Relaxed structures: Si6CGe5

One point defect at a time was put into Si6CGe5: Si vacancy (next to 4 Ge); Ge vacancy (site 2 of 3). The perfect cell has 24 atoms. Its lattice was held, and the atoms relaxed.

Si6CGe5 (C222), relaxed in PBEsol:
{"group": "C222", "cell": {"a": 5.334, "b": 15.927, "c": 5.343}, "sites": [["C", "2a", 0, 0, 0], ["Ge", "2c", 0, 0.5, 0.5], ["Ge", "4g", 0, 0.3353, 0], ["Ge", "4h", 0, 0.1565, 0.5], ["Si", "4k", 0.25, 0.25, 0.729], ["Si", "8l", 0.2173, 0.0718, 0.212]]}

A neutral Si vacancy (next to 4 Ge) in Si6CGe5 (C222), 24-atom cell, relaxed in PBEsol:
23
Lattice="5.3344 0 -5.3433 -5.3344 0 -5.3433 -2.6672 7.9637 0" pbc="T T T"
C 0 0 -10.674
Ge -0.329 2.75 -8.19
Ge -2.338 5.214 -8.19
Ge 2.607 0.066 -7.99
Ge -5.274 7.898 -7.99
Si -3.93 4.009 -6.787
Si 1.263 3.955 -6.787
Si -1.152 1.184 -6.509
Si -1.516 6.78 -6.509
C 0 0 -5.394
Ge -2.678 2.61 -5.311
Ge 0.01 5.354 -5.311
Ge 2.75 2.681 -5.226
Ge -5.418 5.283 -5.226
Si 1.206 1.097 -4.26
Si -3.873 6.867 -4.26
Si -4.294 1.236 -4.185
Si 1.627 6.728 -4.185
Si -1.334 3.982 -3.863
Ge 0.061 2.466 -2.65
Ge -2.728 5.498 -2.65
Si -1.154 1.157 -1.097
Si -1.513 6.807 -1.097

A neutral Si vacancy (next to 4 Ge) in Si6CGe5 (C222), 24-atom cell, relaxed in r2SCAN:
23
Lattice="5.3459 0 -5.3475 -5.3459 0 -5.3475 -2.673 7.9825 0" pbc="T T T"
C 0 0 -10.689
Ge -0.225 2.697 -8.131
Ge -2.448 5.286 -8.131
Ge 2.623 0.046 -8.006
Ge -5.296 7.937 -8.006
Si -3.954 3.983 -6.784
Si 1.281 4 -6.784
Si -1.162 1.177 -6.511
Si -1.511 6.805 -6.511
C 0 0 -5.382
Ge -2.678 2.609 -5.317
Ge 2.7 2.641 -5.287
Ge -5.373 5.341 -5.287
Ge 0.005 5.374 -5.317
Si 1.193 1.117 -4.24
Si -4.274 1.222 -4.192
Si 1.601 6.761 -4.192
Si -3.866 6.866 -4.24
Si -1.336 3.991 -3.883
Ge 0.037 2.487 -2.66
Ge -2.71 5.495 -2.66
Si -1.165 1.161 -1.117
Si -1.508 6.821 -1.117

A neutral Ge vacancy (site 2 of 3) in Si6CGe5 (C222), 24-atom cell, relaxed in PBEsol:
23
Lattice="5.3344 0 -5.3433 -5.3344 0 -5.3433 -2.6672 7.9637 0" pbc="T T T"
C -2.685 7.913 -10.627
Si -1.327 4.232 -9.676
Ge -0.125 2.637 -8.233
Ge -2.645 5.411 -8.008
Ge -5.377 7.872 -7.892
Si 1.258 3.949 -6.854
Si -1.144 1.196 -6.554
Si -1.455 6.832 -6.51
Si -4.002 4.236 -6.413
C 0.022 0.027 -5.397
Ge 2.613 2.558 -5.404
Ge -2.62 2.623 -5.294
Ge -0.001 5.318 -5.315
Si -3.853 6.683 -4.479
Si -4.183 1.137 -4.212
Si 1.127 1.121 -4.126
Si 1.476 6.808 -4.142
Si -1.288 3.948 -3.804
Ge -5.287 7.888 -2.775
Ge -2.69 5.481 -2.673
Ge 0.125 2.614 -2.46
Si -1.117 1.065 -1.155
Si -1.493 6.638 -0.895
